Relaxed structures: Mg2Ir2Ga3

In Mg2Ir2Ga3, every Ir atom was replaced by Ni, Ru or Pt. Each began in the structure of Mg2Ir2Ga3, and the atoms and the lattice relaxed within its symmetry.

Mg2Ni2Ga3 (C2/m), relaxed in PBEsol (GPAW):
{"group": "C2/m", "cell": {"a": 9.206, "b": 3.885, "c": 6.508, "beta": 113.54}, "sites": [["Ga", "2a", 0, 0, 0], ["Ga", "4i", 0.1361, 0, 0.4535], ["Mg", "4i", 0.1528, 0.5, 0.7923], ["Ni", "4i", 0.127, 0.5, 0.1995]]}

Mg2Ru2Ga3 (C2/m), relaxed in PBEsol (GPAW):
{"group": "C2/m", "cell": {"a": 9.491, "b": 3.79, "c": 6.738, "beta": 109.27}, "sites": [["Ga", "2a", 0, 0, 0], ["Ga", "4i", 0.1426, 0, 0.4428], ["Mg", "4i", 0.1265, 0.5, 0.7692], ["Ru", "4i", 0.1523, 0.5, 0.1931]]}

Mg2Pt2Ga3 (C2/m), relaxed in PBEsol (GPAW):
{"group": "C2/m", "cell": {"a": 9.37, "b": 4.066, "c": 6.701, "beta": 110.96}, "sites": [["Ga", "2a", 0, 0, 0], ["Ga", "4i", 0.1283, 0, 0.457], ["Mg", "4i", 0.16, 0.5, 0.7993], ["Pt", "4i", 0.1329, 0.5, 0.2081]]}

Mg2Ni2Ga3 (C2/m), held on the lattice of Mg2Ir2Ga3, relaxed in r2SCAN (VASP):
{"group": "C2/m", "cell": {"a": 9.491, "b": 3.875, "c": 6.877, "beta": 111.15}, "sites": [["Ga", "2a", 0, 0, 0], ["Ga", "4i", 0.1388, 0, 0.4504], ["Mg", "4i", 0.1566, 0.5, 0.7992], ["Ni", "4i", 0.1256, 0.5, 0.2022]]}

Mg2Ni2Ga3 (C2/m), held on the lattice of Mg2Ir2Ga3, relaxed in PBEsol (GPAW):
{"group": "C2/m", "cell": {"a": 9.508, "b": 3.875, "c": 6.869, "beta": 111.24}, "sites": [["Ga", "2a", 0, 0, 0], ["Ga", "4i", 0.1371, 0, 0.4507], ["Mg", "4i", 0.156, 0.5, 0.799], ["Ni", "4i", 0.1262, 0.5, 0.203]]}
